Relaxed structures: SnCdTe2

Films of SnCdTe2 with (11-20) faces were cut to different thicknesses. Each has the bulk's composition, and bare surfaces. Indices refer to the conventional cell of the ordered crystal (R-3m). On the cubic axes of the simpler crystal in which Cd and Sn aren't told apart, (11-20) is of the type {110}. The in-plane lattice was held at the bulk's, and all atoms relaxed.

SnCdTe2 (R-3m), relaxed in PBE (GPAW):
{"group": "R-3m", "cell": {"a": 4.438, "c": 21.422}, "sites": [["Cd", "3a", 0, 0, 0], ["Sn", "3b", 0, 0, 0.5], ["Te", "6c", 0, 0, 0.2541]]}

The (11-20) surface of SnCdTe2 (R-3m), 4.5 Å film, relaxed in PBE (GPAW):
8
Lattice="7.5865 0.0001 0 -2.5958 7.2346 0 0 0 15.2258" pbc="T T F"
Te 1.177 2.155 6.357
Te 3.814 5.079 6.357
Sn 3.793 0 6.702
Cd -1.298 3.617 7.485
Cd 0 0 7.741
Sn 2.495 3.617 8.524
Te 5.112 1.462 8.868
Te -0.121 5.773 8.868

The (11-20) surface of SnCdTe2 (R-3m), 6.7 Å film, relaxed in PBE (GPAW):
12
Lattice="7.5865 0.0001 0 -2.5958 7.2346 0 0 0 17.4516" pbc="T T F"
Sn 3.793 0 6.481
Te 0.961 1.89 6.559
Te 4.029 5.345 6.559
Cd -1.298 3.617 6.812
Cd 0 0 8.726
Te 4.855 1.617 8.726
Sn 2.495 3.617 8.726
Te 0.136 5.618 8.726
Cd -1.298 3.617 10.64
Te 0.961 1.89 10.893
Te 4.029 5.345 10.893
Sn 3.793 0 10.97

The (11-20) surface of SnCdTe2 (R-3m), 8.9 Å film, relaxed in PBE (GPAW):
16
Lattice="7.5865 0.0001 0 -2.5958 7.2346 0 0 0 19.6773" pbc="T T F"
Te 1.148 2.121 6.024
Te 3.842 5.114 6.024
Sn 3.793 0 6.437
Cd -1.298 3.617 6.996
Cd 0 0 7.457
Sn 2.495 3.617 8.239
Te 5.113 1.545 8.549
Te -0.122 5.689 8.549
Te 1.175 2.072 11.128
Te 3.815 5.163 11.128
Sn 3.793 0 11.439
Cd -1.298 3.617 12.22
Cd 0 0 12.681
Sn 2.495 3.617 13.24
Te 5.14 1.496 13.653
Te -0.15 5.738 13.653
